Computed properties of Hf2Zr2CN2 (I-4m2)

Hf2Zr2CN2 was built from Hf4CN2 (I-4m2; itself made from Hf4N3 by substitution) by making a 1 + 1 superlattice of Hf and Zr (110) planes.

How was it computed?
Structure relaxed by r2SCAN in the program VASP. Relaxed separately: the machine-learned potential PET-MAD-S 1.6.

Computing times, on virtual CPUs of a shared Intel Xeon server
Method | k-points | One run
r2SCAN (VASP) | 9×9×9 | not given
r2SCAN (GPAW) | 9×9×9 | 7.1 min on 8 CPUs
LAK (VASP) | 9×9×9 | not given
PET-MAD-S 1.6 | n/a | under 1 s on 1 CPU
One run is the wall time to compute the 7-atom cell from scratch, at fixed geometry with those k-points, plus any analysis of its bands, orbitals and charges, which differs between methods.

The formation energy's elemental references include diamond-cubic C. The density of states is a broadened average over interpolated bands, and can be 20% or more from the value at the Fermi level itself.

What does the calculation predict?
Method | Formation energy (eV/atom) | Volume per atom (Å³) | Bulk modulus (GPa) | Density of states within 0.4 eV of E_F (states/eV per atom)
r2SCAN | −1.433 | 13.85 | n/a | 0.50
PET-MAD-S 1.6 | −1.489 | 13.89 | 183 | n/a

It has no band gap in r2SCAN, and the states at the Fermi level are mainly Hf d and Zr d.

What is known of its stability?
At 0 K, PET-MAD-S 1.6 finds no imaginary vibration in a supercell of 56 atoms.

Where are the atoms?
The crystal is tetragonal (I-4m2). Its primitive cell in fractional coordinates:
a, b, c = 4.6, 4.6, 5.619 Å; α, β, γ = 114.16°, 65.84°, 90°
C 0.25 0.25 0.5
N 0.75 0.75 0.5
N 0.5 0.5 0
Zr 0.74 0.26 0.52
Zr 0.26 0.74 0.48
Hf 0.5001 0.9999 0.9997
Hf 0.9999 0.5001 0.0003